Relaxed structures: SnGeSe2

Sheets with different numbers of (001) layers were taken from layered SnGeSe2, stacked as in the bulk. Indices refer to the conventional cell of the ordered crystal (Pmc21). Each sheet stands free in vacuum, and its atoms and in-plane lattice relaxed.

SnGeSe2 (Pmc21), relaxed in LDA (CP2K):
{"group": "Pmc2_1", "cell": {"a": 3.941, "b": 4.383, "c": 11.0}, "sites": [["Ge", "2b", 0.5, 0.3691, 0.3776], ["Se", "2a", 0, 0.2528, 0.8612], ["Se", "2b", 0.5, 0.2791, 0.1519], ["Sn", "2a", 0, 0.1406, 0.6093]]}

A sheet of SnGeSe2 (Pmc21), 1 layer, relaxed in LDA (CP2K):
4
Lattice="4.0302 0 0 0 4.2316 0 0 0 15.973" pbc="T T F"
Sn 0 0.706 6.744
Se 2.015 3.006 6.802
Ge 2.015 2.715 9.288
Se 0 0.988 9.399

A sheet of SnGeSe2 (Pmc21), 2 layers, relaxed in LDA (CP2K):
8
Lattice="3.9773 0 0 0 4.3266 0 0 0 21.6329" pbc="T T F"
Sn 0 0.732 6.706
Se 1.989 3.174 7.038
Se 0 1.096 9.361
Ge 1.989 2.77 9.537
Sn 0 3.61 12.208
Se 1.989 1.17 12.439
Ge 1.989 1.525 14.92
Se 0 3.228 14.896

A sheet of SnGeSe2 (Pmc21), 3 layers, relaxed in LDA (CP2K):
12
Lattice="3.9611 0 0 0 4.3543 0 0 0 27.2927" pbc="T T F"
Sn 0 0.711 6.796
Se 1.981 3.183 7.133
Se 0 1.094 9.453
Ge 1.981 2.77 9.638
Sn 0 3.659 12.224
Se 1.981 1.154 12.613
Se 0 3.238 14.917
Ge 1.981 1.58 15.131
Sn 0 0.672 17.76
Se 1.981 3.14 18.008
Se 0 1.072 20.452
Ge 1.981 2.774 20.49
